Relaxed structures: Ca5Mg4Al

In Ca5Mg4Al, every Mg atom was replaced by Ag, Cd, In or Pb. Each began in the structure of Ca5Mg4Al, and the atoms and the lattice relaxed within its symmetry.

Ca5Mg4Al (P4/mmm), relaxed in PBEsol (our DFT code):
{"group": "P4/mmm", "cell": {"a": 3.854, "c": 19.536}, "sites": [["Al", "1d", 0.5, 0.5, 0.5], ["Ca", "1a", 0, 0, 0], ["Ca", "2g", 0, 0, 0.2065], ["Ca", "2g", 0, 0, 0.4112], ["Mg", "2h", 0.5, 0.5, 0.1025], ["Mg", "2h", 0.5, 0.5, 0.3096]]}

Ca5Mg4Al (P4/mmm), relaxed in r2SCAN+SOC (our DFT code):
{"group": "P4/mmm", "cell": {"a": 3.901, "c": 19.745}, "sites": [["Al", "1d", 0.5, 0.5, 0.5], ["Ca", "1a", 0, 0, 0], ["Ca", "2g", 0, 0, 0.2062], ["Ca", "2g", 0, 0, 0.4109], ["Mg", "2h", 0.5, 0.5, 0.1023], ["Mg", "2h", 0.5, 0.5, 0.3089]]}

Ca5Mg4Al (P4/mmm), relaxed in r2SCAN-L (VASP):
{"group": "P4/mmm", "cell": {"a": 3.851, "c": 19.605}, "sites": [["Al", "1d", 0.5, 0.5, 0.5], ["Ca", "1a", 0, 0, 0], ["Ca", "2g", 0, 0, 0.2068], ["Ca", "2g", 0, 0, 0.4111], ["Mg", "2h", 0.5, 0.5, 0.1024], ["Mg", "2h", 0.5, 0.5, 0.3099]]}

Ca5Mg4Al (P4/mmm), relaxed in HSE06 (our DFT code):
{"group": "P4/mmm", "cell": {"a": 3.922, "c": 19.767}, "sites": [["Al", "1d", 0.5, 0.5, 0.5], ["Ca", "1a", 0, 0, 0], ["Ca", "2g", 0, 0, 0.2063], ["Ca", "2g", 0, 0, 0.4107], ["Mg", "2h", 0.5, 0.5, 0.102], ["Mg", "2h", 0.5, 0.5, 0.3091]]}

Ca5Ag4Al (P4/mmm), relaxed in PBEsol (our DFT code):
{"group": "P4/mmm", "cell": {"a": 3.589, "c": 18.839}, "sites": [["Ag", "2h", 0.5, 0.5, 0.0981], ["Ag", "2h", 0.5, 0.5, 0.2973], ["Al", "1d", 0.5, 0.5, 0.5], ["Ca", "1a", 0, 0, 0], ["Ca", "2g", 0, 0, 0.1975], ["Ca", "2g", 0, 0, 0.3955]]}

Ca5Ag4Al (P4/mmm), relaxed in r2SCAN+SOC (our DFT code):
{"group": "P4/mmm", "cell": {"a": 3.63, "c": 19.074}, "sites": [["Ag", "2h", 0.5, 0.5, 0.0981], ["Ag", "2h", 0.5, 0.5, 0.2974], ["Al", "1d", 0.5, 0.5, 0.5], ["Ca", "1a", 0, 0, 0], ["Ca", "2g", 0, 0, 0.1976], ["Ca", "2g", 0, 0, 0.3961]]}

Ca5Ag4Al (P4/mmm), relaxed in HSE06 (our DFT code):
{"group": "P4/mmm", "cell": {"a": 3.68, "c": 19.354}, "sites": [["Ag", "2h", 0.5, 0.5, 0.0988], ["Ag", "2h", 0.5, 0.5, 0.2997], ["Al", "1d", 0.5, 0.5, 0.5], ["Ca", "1a", 0, 0, 0], ["Ca", "2g", 0, 0, 0.1992], ["Ca", "2g", 0, 0, 0.3993]]}

Ca5Cd4Al (P4/mmm), relaxed in PBEsol (our DFT code):
{"group": "P4/mmm", "cell": {"a": 3.756, "c": 18.706}, "sites": [["Al", "1d", 0.5, 0.5, 0.5], ["Ca", "1a", 0, 0, 0], ["Ca", "2g", 0, 0, 0.203], ["Ca", "2g", 0, 0, 0.4046], ["Cd", "2h", 0.5, 0.5, 0.1002], ["Cd", "2h", 0.5, 0.5, 0.3052]]}

Ca5Cd4Al (P4/mmm), relaxed in r2SCAN+SOC (our DFT code):
{"group": "P4/mmm", "cell": {"a": 3.801, "c": 18.947}, "sites": [["Al", "1d", 0.5, 0.5, 0.5], ["Ca", "1a", 0, 0, 0], ["Ca", "2g", 0, 0, 0.203], ["Ca", "2g", 0, 0, 0.4047], ["Cd", "2h", 0.5, 0.5, 0.0999], ["Cd", "2h", 0.5, 0.5, 0.3051]]}

Ca5Cd4Al (P4/mmm), relaxed in HSE06 (our DFT code):
{"group": "P4/mmm", "cell": {"a": 3.835, "c": 19.186}, "sites": [["Al", "1d", 0.5, 0.5, 0.5], ["Ca", "1a", 0, 0, 0], ["Ca", "2g", 0, 0, 0.2036], ["Ca", "2g", 0, 0, 0.4058], ["Cd", "2h", 0.5, 0.5, 0.0999], ["Cd", "2h", 0.5, 0.5, 0.3059]]}

Ca5In4Al (P4/mmm), unstable to distortion according to a learned potential, relaxed in PBEsol (our DFT code):
{"group": "P4/mmm", "cell": {"a": 3.751, "c": 19.065}, "sites": [["Al", "1d", 0.5, 0.5, 0.5], ["Ca", "1a", 0, 0, 0], ["Ca", "2g", 0, 0, 0.2028], ["Ca", "2g", 0, 0, 0.4058], ["In", "2h", 0.5, 0.5, 0.1009], ["In", "2h", 0.5, 0.5, 0.3055]]}

Ca5In4Al (P4/mmm), unstable to distortion according to a learned potential, relaxed in r2SCAN+SOC (our DFT code):
{"group": "P4/mmm", "cell": {"a": 3.816, "c": 19.061}, "sites": [["Al", "1d", 0.5, 0.5, 0.5], ["Ca", "1a", 0, 0, 0], ["Ca", "2g", 0, 0, 0.203], ["Ca", "2g", 0, 0, 0.4057], ["In", "2h", 0.5, 0.5, 0.1008], ["In", "2h", 0.5, 0.5, 0.3058]]}

Ca5In4Al (P4/mmm), unstable to distortion according to a learned potential, relaxed in HSE06 (our DFT code):
{"group": "P4/mmm", "cell": {"a": 3.808, "c": 19.44}, "sites": [["Al", "1d", 0.5, 0.5, 0.5], ["Ca", "1a", 0, 0, 0], ["Ca", "2g", 0, 0, 0.2029], ["Ca", "2g", 0, 0, 0.4063], ["In", "2h", 0.5, 0.5, 0.1011], ["In", "2h", 0.5, 0.5, 0.3056]]}

Ca5Pb4Al (P4/mmm), relaxed in PBEsol (our DFT code):
{"group": "P4/mmm", "cell": {"a": 3.68, "c": 20.702}, "sites": [["Al", "1d", 0.5, 0.5, 0.5], ["Ca", "1a", 0, 0, 0], ["Ca", "2g", 0, 0, 0.2105], ["Ca", "2g", 0, 0, 0.413], ["Pb", "2h", 0.5, 0.5, 0.1059], ["Pb", "2h", 0.5, 0.5, 0.3147]]}

Ca5Pb4Al (P4/mmm), relaxed in r2SCAN+SOC (our DFT code):
{"group": "P4/mmm", "cell": {"a": 3.754, "c": 20.411}, "sites": [["Al", "1d", 0.5, 0.5, 0.5], ["Ca", "1a", 0, 0, 0], ["Ca", "2g", 0, 0, 0.2101], ["Ca", "2g", 0, 0, 0.4114], ["Pb", "2h", 0.5, 0.5, 0.1058], ["Pb", "2h", 0.5, 0.5, 0.3143]]}

Ca5Pb4Al (P4/mmm), relaxed in r2SCAN-L (VASP):
{"group": "P4/mmm", "cell": {"a": 3.725, "c": 20.782}, "sites": [["Al", "1d", 0.5, 0.5, 0.5], ["Ca", "1a", 0, 0, 0], ["Ca", "2g", 0, 0, 0.2108], ["Ca", "2g", 0, 0, 0.4138], ["Pb", "2h", 0.5, 0.5, 0.1063], ["Pb", "2h", 0.5, 0.5, 0.3153]]}

Ca5Pb4Al (P4/mmm), relaxed in HSE06 (our DFT code):
{"group": "P4/mmm", "cell": {"a": 3.733, "c": 20.983}, "sites": [["Al", "1d", 0.5, 0.5, 0.5], ["Ca", "1a", 0, 0, 0], ["Ca", "2g", 0, 0, 0.2114], ["Ca", "2g", 0, 0, 0.4134], ["Pb", "2h", 0.5, 0.5, 0.1066], ["Pb", "2h", 0.5, 0.5, 0.3159]]}

Ca5In4Al (P4/mmm), held on the lattice of Ca5Mg4Al, relaxed in r2SCAN (our DFT code):
{"group": "P4/mmm", "cell": {"a": 3.901, "c": 19.746}, "sites": [["Al", "1d", 0.5, 0.5, 0.5], ["Ca", "1a", 0, 0, 0], ["Ca", "2g", 0, 0, 0.2027], ["Ca", "2g", 0, 0, 0.4056], ["In", "2h", 0.5, 0.5, 0.101], ["In", "2h", 0.5, 0.5, 0.3053]]}

Ca5In4Al (P4/mmm), held on the lattice of Ca5Mg4Al, relaxed in PBEsol (our DFT code):
{"group": "P4/mmm", "cell": {"a": 3.854, "c": 19.535}, "sites": [["Al", "1d", 0.5, 0.5, 0.5], ["Ca", "1a", 0, 0, 0], ["Ca", "2g", 0, 0, 0.2028], ["Ca", "2g", 0, 0, 0.4057], ["In", "2h", 0.5, 0.5, 0.101], ["In", "2h", 0.5, 0.5, 0.3054]]}

Ca5In4Al (P4/mmm), held on the lattice of Ca5Mg4Al, relaxed in r2SCAN+SOC (our DFT code):
{"group": "P4/mmm", "cell": {"a": 3.901, "c": 19.745}, "sites": [["Al", "1d", 0.5, 0.5, 0.5], ["Ca", "1a", 0, 0, 0], ["Ca", "2g", 0, 0, 0.2028], ["Ca", "2g", 0, 0, 0.4056], ["In", "2h", 0.5, 0.5, 0.101], ["In", "2h", 0.5, 0.5, 0.3053]]}

Ca5In4Al (P4/mmm), held on the lattice of Ca5Mg4Al, relaxed in r2SCAN-L (VASP):
{"group": "P4/mmm", "cell": {"a": 3.852, "c": 19.6}, "sites": [["Al", "1d", 0.5, 0.5, 0.5], ["Ca", "1a", 0, 0, 0], ["Ca", "2g", 0, 0, 0.2035], ["Ca", "2g", 0, 0, 0.4072], ["In", "2h", 0.5, 0.5, 0.1015], ["In", "2h", 0.5, 0.5, 0.3061]]}

Ca5In4Al (P4/mmm), held on the lattice of Ca5Mg4Al, relaxed in HSE06 (our DFT code):
{"group": "P4/mmm", "cell": {"a": 3.921, "c": 19.769}, "sites": [["Al", "1d", 0.5, 0.5, 0.5], ["Ca", "1a", 0, 0, 0], ["Ca", "2g", 0, 0, 0.203], ["Ca", "2g", 0, 0, 0.4062], ["In", "2h", 0.5, 0.5, 0.1012], ["In", "2h", 0.5, 0.5, 0.3057]]}
